Relaxed structures: Ti3Sn

In Ti3Sn, one Sn atom in 8 was replaced by Sb or Pb. All runs used one cell of 32 atoms, in which the atoms and the lattice relaxed.

Sb substituting for Sn in Ti3Sn (Pm-3m), 1 in 8, relaxed in r2SCAN:
{"group": "Pm-3m", "cell": {"a": 8.307}, "sites": [["Sb", "1a", 0, 0, 0], ["Sn", "1b", 0.5, 0.5, 0.5], ["Sn", "3c", 0, 0.5, 0.5], ["Sn", "3d", 0, 0, 0.5], ["Ti", "12i", 0, 0.2495, 0.2495], ["Ti", "12j", 0.2498, 0.2498, 0.5]]}

Sb substituting for Sn in Ti3Sn (Pm-3m), 1 in 8, relaxed in PBEsol:
{"group": "Pm-3m", "cell": {"a": 8.224}, "sites": [["Sb", "1a", 0, 0, 0], ["Sn", "1b", 0.5, 0.5, 0.5], ["Sn", "3c", 0, 0.5, 0.5], ["Sn", "3d", 0, 0, 0.5], ["Ti", "12i", 0, 0.2491, 0.2491], ["Ti", "12j", 0.2493, 0.2493, 0.5]]}

Sb substituting for Sn in Ti3Sn (Pm-3m), 1 in 8, relaxed in r2SCAN+SOC:
{"group": "Pm-3m", "cell": {"a": 8.305}, "sites": [["Sb", "1a", 0, 0, 0], ["Sn", "1b", 0.5, 0.5, 0.5], ["Sn", "3c", 0, 0.5, 0.5], ["Sn", "3d", 0, 0, 0.5], ["Ti", "12i", 0, 0.2496, 0.2496], ["Ti", "12j", 0.2498, 0.2498, 0.5]]}

Sb substituting for Sn in Ti3Sn (Pm-3m), 1 in 8, relaxed in HSE06:
{"group": "Pm-3m", "cell": {"a": 8.29}, "sites": [["Sb", "1a", 0, 0, 0], ["Sn", "1b", 0.5, 0.5, 0.5], ["Sn", "3c", 0, 0.5, 0.5], ["Sn", "3d", 0, 0, 0.5], ["Ti", "12i", 0, 0.2493, 0.2493], ["Ti", "12j", 0.2499, 0.2499, 0.5]]}

Pb substituting for Sn in Ti3Sn (Pm-3m), 1 in 8, relaxed in r2SCAN:
{"group": "Pm-3m", "cell": {"a": 8.319}, "sites": [["Pb", "1a", 0, 0, 0], ["Sn", "1b", 0.5, 0.5, 0.5], ["Sn", "3c", 0, 0.5, 0.5], ["Sn", "3d", 0, 0, 0.5], ["Ti", "12i", 0, 0.2524, 0.2524], ["Ti", "12j", 0.2505, 0.2505, 0.5]]}

Pb substituting for Sn in Ti3Sn (Pm-3m), 1 in 8, relaxed in PBEsol:
{"group": "Pm-3m", "cell": {"a": 8.243}, "sites": [["Pb", "1a", 0, 0, 0], ["Sn", "1b", 0.5, 0.5, 0.5], ["Sn", "3c", 0, 0.5, 0.5], ["Sn", "3d", 0, 0, 0.5], ["Ti", "12i", 0, 0.2526, 0.2526], ["Ti", "12j", 0.251, 0.251, 0.5]]}

Pb substituting for Sn in Ti3Sn (Pm-3m), 1 in 8, relaxed in r2SCAN+SOC:
{"group": "Pm-3m", "cell": {"a": 8.316}, "sites": [["Pb", "1a", 0, 0, 0], ["Sn", "1b", 0.5, 0.5, 0.5], ["Sn", "3c", 0, 0.5, 0.5], ["Sn", "3d", 0, 0, 0.5], ["Ti", "12i", 0, 0.2521, 0.2521], ["Ti", "12j", 0.2503, 0.2503, 0.5]]}

Pb substituting for Sn in Ti3Sn (Pm-3m), 1 in 8, relaxed in HSE06:
{"group": "Pm-3m", "cell": {"a": 8.302}, "sites": [["Pb", "1a", 0, 0, 0], ["Sn", "1b", 0.5, 0.5, 0.5], ["Sn", "3c", 0, 0.5, 0.5], ["Sn", "3d", 0, 0, 0.5], ["Ti", "12i", 0, 0.2521, 0.2521], ["Ti", "12j", 0.2501, 0.2501, 0.5]]}
